Relaxed structures: InAl4P2As3

A uniaxial stress strained InAl4P2As3 along [0001]. Positive strain is tensile. Indices refer to the conventional cell of the ordered crystal (R3m). The atoms and the rest of the lattice relaxed, so that the only stress is the imposed one.

InAl4P2As3 (R3m), -1% uniaxial strain along [0001], relaxed in PBEsol (VASP):
{"group": "R3m", "cell": {"a": 4.018, "c": 48.792}, "sites": [["Al", "3a", 0, 0, 0.2014], ["Al", "3a", 0, 0, 0.5975], ["Al", "3a", 0, 0, 0.8014], ["Al", "3a", 0, 0, 0.9974], ["As", "3a", 0, 0, 0.0472], ["As", "3a", 0, 0, 0.6477], ["As", "3a", 0, 0, 0.8515], ["In", "3a", 0, 0, 0.402], ["P", "3a", 0, 0, 0.2498], ["P", "3a", 0, 0, 0.4539]]}

InAl4P2As3 (R3m), +1% uniaxial strain along [0001], relaxed in PBEsol (VASP):
{"group": "R3m", "cell": {"a": 4.0, "c": 49.778}, "sites": [["Al", "3a", 0, 0, 0.0023], ["Al", "3a", 0, 0, 0.1984], ["Al", "3a", 0, 0, 0.4022], ["Al", "3a", 0, 0, 0.7983], ["As", "3a", 0, 0, 0.1487], ["As", "3a", 0, 0, 0.3525], ["As", "3a", 0, 0, 0.953], ["In", "3a", 0, 0, 0.5977], ["P", "3a", 0, 0, 0.5464], ["P", "3a", 0, 0, 0.7504]]}

InAl4P2As3 (R3m), +2% uniaxial strain along [0001], relaxed in PBEsol (VASP):
{"group": "R3m", "cell": {"a": 3.992, "c": 50.271}, "sites": [["Al", "3a", 0, 0, 0.2018], ["Al", "3a", 0, 0, 0.5979], ["Al", "3a", 0, 0, 0.8017], ["Al", "3a", 0, 0, 0.9979], ["As", "3a", 0, 0, 0.0469], ["As", "3a", 0, 0, 0.6474], ["As", "3a", 0, 0, 0.8512], ["In", "3a", 0, 0, 0.4024], ["P", "3a", 0, 0, 0.2494], ["P", "3a", 0, 0, 0.4535]]}

InAl4P2As3 (R3m), +2% uniaxial strain along [0001], other dimensions held, relaxed in PBEsol (VASP):
{"group": "R3m", "cell": {"a": 4.009, "c": 50.271}, "sites": [["Al", "3a", 0, 0, 0.0022], ["Al", "3a", 0, 0, 0.1983], ["Al", "3a", 0, 0, 0.4021], ["Al", "3a", 0, 0, 0.7983], ["As", "3a", 0, 0, 0.1488], ["As", "3a", 0, 0, 0.3526], ["As", "3a", 0, 0, 0.953], ["In", "3a", 0, 0, 0.5977], ["P", "3a", 0, 0, 0.5465], ["P", "3a", 0, 0, 0.7505]]}
